Crystal record: WPt4 (I4/m)

This crystal was modelled from WNi4 (I4/m) by replacing Ni by Pt.

How was it computed?
Our DFT code relaxed the cell in r2SCAN, with our DFT code's soft PAW datasets, plane waves to 500 eV, Gaussian smearing of 0.1 eV. A copy was also relaxed with the hybrid HSE06 (our DFT code), PBEsol (our DFT code) and the machine-learned potential PET-OMat-S.

Computing times, on virtual CPUs of a shared AMD EPYC server
Method | k-points | One run
r2SCAN (our DFT code) | 12×12×12 | 84 s on 1 CPU
PBEsol (our DFT code) | 12×12×12 | 44 s on 1 CPU
SCAN (VASP) | 12×12×12 | not given
HSE06 (our DFT code) | 10×10×10 | 80 s on 8 CPUs
PET-OMat-S | n/a | under 1 s on 1 CPU
One run is the wall time to compute the 5-atom cell from scratch, at fixed geometry with those k-points, plus any analysis of its bands, orbitals and charges, which differs between methods.

HSE06 tends to make a metal's bands too wide and its moments too large, so a GGA is often nearer to measurement. The density of states is a broadened average over interpolated bands, and can be 20% or more from the value at the Fermi level itself.

Where are the atoms?
The crystal is tetragonal, I4/m (No. 87), with a = 6.246 Å, c = 3.901 Å. Its sites are Pt 8h (0.206, 0.397, 0); W 2a (0, 0, 0).

What is known of its stability?
At 0 K, r2SCAN finds no imaginary vibration at the zone centre.

What does the calculation predict?
Property | r2SCAN | HSE06 | PBEsol | PET-OMat-S
Formation energy (eV/atom) | −0.277 | −0.334 | −0.293 | −0.297
Volume per atom (Å³) | 15.22 | 15.07 | 15.00 | 15.53
Bulk modulus (GPa) | n/a | n/a | 308 | 262
Density of states within 0.4 eV of E_F (states/eV per atom) | 0.78 | 0.59 | 0.82 | n/a
Shear modulus (GPa) | n/a | n/a | 126 | 96
Debye temperature from elasticity (K) | n/a | n/a | 328 | 290

It has no band gap in r2SCAN, and the states at the Fermi level are mainly Pt d. It has none in HSE06 either. The force field EAM disagrees on the shear modulus, giving 37 GPa.